Relaxed structures: CaPd4Ga2Al

One point defect at a time was put into CaPd4Ga2Al: Ga vacancy; Al-on-Ga antisite; Pd vacancy (14-fold site). The perfect cell has 32 atoms. Its lattice was held, and the atoms relaxed.

CaPd4Ga2Al (R-3m), relaxed in r2SCAN:
{"group": "R-3m", "cell": {"a": 4.329, "c": 24.877}, "sites": [["Al", "3b", 0, 0, 0.5], ["Ca", "3a", 0, 0, 0], ["Ga", "6c", 0, 0, 0.2445], ["Pd", "6c", 0, 0, 0.1334], ["Pd", "6c", 0, 0, 0.4034]]}

CaPd4Ga2Al (R-3m), relaxed in PBEsol:
{"group": "R-3m", "cell": {"a": 4.313, "c": 24.502}, "sites": [["Al", "3b", 0, 0, 0.5], ["Ca", "3a", 0, 0, 0], ["Ga", "6c", 0, 0, 0.2456], ["Pd", "6c", 0, 0, 0.1327], ["Pd", "6c", 0, 0, 0.4021]]}

CaPd4Ga2Al (R-3m), relaxed in r2SCAN+rVV10+SOC:
{"group": "R-3m", "cell": {"a": 4.321, "c": 24.518}, "sites": [["Al", "3b", 0, 0, 0.5], ["Ca", "3a", 0, 0, 0], ["Ga", "6c", 0, 0, 0.2452], ["Pd", "6c", 0, 0, 0.1329], ["Pd", "6c", 0, 0, 0.4022]]}

A neutral Ga vacancy in CaPd4Ga2Al (R-3m), 32-atom cell, relaxed in r2SCAN:
{"group": "R3m", "cell": {"a": 8.658, "c": 24.877}, "sites": [["Al", "3a", 0, 0, 0.5018], ["Al", "9b", 0.1699, 0.3398, 0.8338], ["Ca", "3a", 0, 0, 0.9985], ["Ca", "9b", 0.0066, 0.5033, 0.999], ["Ga", "3a", 0, 0, 0.7543], ["Ga", "9b", 0.0005, 0.5003, 0.7573], ["Ga", "9b", 0.167, 0.334, 0.5769], ["Pd", "3a", 0, 0, 0.1327], ["Pd", "3a", 0, 0, 0.4051], ["Pd", "3a", 0, 0, 0.5984], ["Pd", "3a", 0, 0, 0.863], ["Pd", "9b", 0.0002, 0.5001, 0.4033], ["Pd", "9b", 0.1668, 0.3336, 0.9299], ["Pd", "9b", 0.1668, 0.3337, 0.4661], ["Pd", "9b", 0.1678, 0.3356, 0.2008]]}

A neutral Ga vacancy in CaPd4Ga2Al (R-3m), 32-atom cell, relaxed in PBEsol:
{"group": "R3m", "cell": {"a": 8.626, "c": 24.502}, "sites": [["Al", "3a", 0, 0, 0.5037], ["Al", "9b", 0.17, 0.3401, 0.8333], ["Ca", "3a", 0, 0, 0.9982], ["Ca", "9b", 0.0113, 0.5057, 0.9989], ["Ga", "3a", 0, 0, 0.7529], ["Ga", "9b", 0.0002, 0.5001, 0.2449], ["Ga", "9b", 0.001, 0.5005, 0.7564], ["Pd", "3a", 0, 0, 0.1317], ["Pd", "3a", 0, 0, 0.4059], ["Pd", "3a", 0, 0, 0.6016], ["Pd", "3a", 0, 0, 0.8636], ["Pd", "9b", 0.0002, 0.5001, 0.5972], ["Pd", "9b", 0.0007, 0.5003, 0.4014], ["Pd", "9b", 0.1671, 0.3343, 0.4656], ["Pd", "9b", 0.1677, 0.3354, 0.2014]]}

A neutral Al-on-Ga antisite in CaPd4Ga2Al (R-3m), 32-atom cell, relaxed in r2SCAN:
{"group": "R3m", "cell": {"a": 8.658, "c": 24.877}, "sites": [["Al", "3a", 0, 0, 0.246], ["Al", "3a", 0, 0, 0.4753], ["Al", "9b", 0.0004, 0.5002, 0.5081], ["Ca", "3a", 0, 0, 0.0057], ["Ca", "9b", 0.1875, 0.375, 0.3333], ["Ga", "3a", 0, 0, 0.765], ["Ga", "9b", 0.1679, 0.3358, 0.5771], ["Ga", "9b", 0.1767, 0.3535, 0.0806], ["Pd", "3a", 0, 0, 0.1377], ["Pd", "3a", 0, 0, 0.359], ["Pd", "3a", 0, 0, 0.5794], ["Pd", "3a", 0, 0, 0.8767], ["Pd", "9b", 0.0026, 0.5013, 0.8652], ["Pd", "9b", 0.1678, 0.3356, 0.4697], ["Pd", "9b", 0.1696, 0.3391, 0.7446], ["Pd", "9b", 0.1713, 0.3425, 0.9399]]}

A neutral Al-on-Ga antisite in CaPd4Ga2Al (R-3m), 32-atom cell, relaxed in PBEsol:
{"group": "R3m", "cell": {"a": 8.626, "c": 24.502}, "sites": [["Al", "3a", 0, 0, 0.2464], ["Al", "3a", 0, 0, 0.4747], ["Al", "9b", 0.0005, 0.5003, 0.5084], ["Ca", "3a", 0, 0, 0.0058], ["Ca", "9b", 0.1885, 0.3771, 0.3334], ["Ga", "3a", 0, 0, 0.7648], ["Ga", "9b", 0.168, 0.3361, 0.5781], ["Ga", "9b", 0.1765, 0.3531, 0.079], ["Pd", "3a", 0, 0, 0.1369], ["Pd", "3a", 0, 0, 0.3584], ["Pd", "3a", 0, 0, 0.5792], ["Pd", "3a", 0, 0, 0.8776], ["Pd", "9b", 0.0021, 0.501, 0.8651], ["Pd", "9b", 0.168, 0.336, 0.4692], ["Pd", "9b", 0.1695, 0.3389, 0.7437], ["Pd", "9b", 0.1715, 0.3429, 0.9418]]}

A neutral Pd vacancy (14-fold site) in CaPd4Ga2Al (R-3m), 32-atom cell, relaxed in r2SCAN:
{"group": "R3m", "cell": {"a": 8.658, "c": 24.877}, "sites": [["Al", "3a", 0, 0, 0.5049], ["Al", "9b", 0.1718, 0.3435, 0.8302], ["Ca", "3a", 0, 0, 0.0006], ["Ca", "9b", 0.0146, 0.5073, 0.0001], ["Ga", "3a", 0, 0, 0.237], ["Ga", "3a", 0, 0, 0.7587], ["Ga", "9b", 0.0066, 0.5033, 0.7571], ["Ga", "9b", 0.1667, 0.3334, 0.5791], ["Pd", "3a", 0, 0, 0.4078], ["Pd", "3a", 0, 0, 0.6029], ["Pd", "3a", 0, 0, 0.8665], ["Pd", "9b", 0.0003, 0.5002, 0.1349], ["Pd", "9b", 0.0053, 0.5026, 0.401], ["Pd", "9b", 0.1675, 0.335, 0.9267], ["Pd", "9b", 0.1678, 0.3355, 0.2007]]}

A neutral Pd vacancy (14-fold site) in CaPd4Ga2Al (R-3m), 32-atom cell, relaxed in PBEsol:
{"group": "R3m", "cell": {"a": 8.626, "c": 24.502}, "sites": [["Al", "3a", 0, 0, 0.5093], ["Al", "9b", 0.1727, 0.3454, 0.8282], ["Ca", "3a", 0, 0, 0.9997], ["Ca", "9b", 0.0237, 0.5119, 0.0004], ["Ga", "3a", 0, 0, 0.2366], ["Ga", "3a", 0, 0, 0.7562], ["Ga", "9b", 0.0023, 0.5012, 0.2478], ["Ga", "9b", 0.008, 0.504, 0.7566], ["Pd", "3a", 0, 0, 0.4106], ["Pd", "3a", 0, 0, 0.6101], ["Pd", "3a", 0, 0, 0.8659], ["Pd", "9b", 0.0072, 0.5036, 0.3973], ["Pd", "9b", 0.1667, 0.3334, 0.4683], ["Pd", "9b", 0.1667, 0.3334, 0.9261], ["Pd", "9b", 0.168, 0.3359, 0.2015]]}

A neutral Pd vacancy (14-fold site) in CaPd4Ga2Al (R-3m), 32-atom cell, relaxed in r2SCAN+rVV10+SOC:
{"group": "R3m", "cell": {"a": 8.641, "c": 24.518}, "sites": [["Al", "3a", 0, 0, 0.49], ["Al", "9b", 0.0128, 0.5064, 0.5054], ["Ca", "3a", 0, 0, 0.0001], ["Ca", "9b", 0.1789, 0.3579, 0.3329], ["Ga", "3a", 0, 0, 0.2432], ["Ga", "3a", 0, 0, 0.7644], ["Ga", "9b", 0.1681, 0.3362, 0.0858], ["Ga", "9b", 0.1708, 0.3416, 0.5764], ["Pd", "3a", 0, 0, 0.1342], ["Pd", "3a", 0, 0, 0.3894], ["Pd", "3a", 0, 0, 0.5887], ["Pd", "9b", 0.0002, 0.5001, 0.8646], ["Pd", "9b", 0.0021, 0.501, 0.1321], ["Pd", "9b", 0.1668, 0.3336, 0.7408], ["Pd", "9b", 0.1705, 0.3411, 0.9361]]}
